Tetragonal AgAl4InSe8 from first principles

This crystal was derived from AgIn5Se8 (P-42m) by replacing 80% of the In by Al in an ordered pattern.

How was it computed?
We optimised the atoms and lattice with plane-wave r2SCAN in VASP, keeping the symmetry. We then ran G0W0@PBEsol (VASP) on the result. For comparison we relaxed it with PBEsol (GPAW).

Computing times, on virtual CPUs of a shared AMD EPYC server
Method | k-points | One run
r2SCAN (VASP) | 4×4×2 | not given
PBEsol (GPAW) | 4×4×2 | 1.8 min on 2 CPUs
HSE06 (PySCF) | 2×2×1 | not given
G0W0@PBEsol (VASP) | 2×2×1 | not given
evGW0@r2SCAN (VASP) | 2×2×1 | not given
One run is the wall time to compute the 14-atom cell from scratch, at fixed geometry with those k-points, plus any analysis of its bands, orbitals and charges, which differs between methods.

The G0W0@PBEsol gap is rough, as its basis and k-mesh aren't fully converged.

What does the calculation predict?
Band gap (eV): r2SCAN gives 1.22, G0W0@PBEsol gives 1.75, PBEsol gives 0.68
Formation energy (eV/atom): r2SCAN gives −0.864, PBEsol gives −0.676
Volume per atom (Å³): r2SCAN gives 25.67, PBEsol gives 24.81
Bulk modulus (GPa): r2SCAN gives 38, PBEsol gives 37

In r2SCAN the gap is indirect; the valence edge is mainly Se p and Ag d; the conduction edge is mainly Se p, In s and Se s. The self-consistent evGW0@r2SCAN in the program VASP gives a band gap of 2.11 eV.

What is known of its stability?
At 0 K, PBEsol finds no imaginary vibration at the zone centre, though the machine-learned potential PET-OMAD-S+D3(BJ) finds a vibration that is very soft or unstable.

Where are the atoms?
The crystal is tetragonal (P-42m). Its primitive cell in extended XYZ format, in Å:
14
Lattice="5.4895 0 0 0 5.4895 0 0 0 11.9251" pbc="T T T"
Se 1.23 1.23 4.486
Se 1.23 4.259 7.44
Se 4.259 4.259 4.486
Se 4.259 1.23 7.44
Se 1.473 1.473 10.293
Se 1.473 4.016 1.632
Se 4.016 4.016 10.293
Se 4.016 1.473 1.632
Ag 0 0 0
In 2.745 2.745 5.963
Al 0 2.745 2.978
Al 2.745 0 8.947
Al 0 2.745 8.947
Al 2.745 0 2.978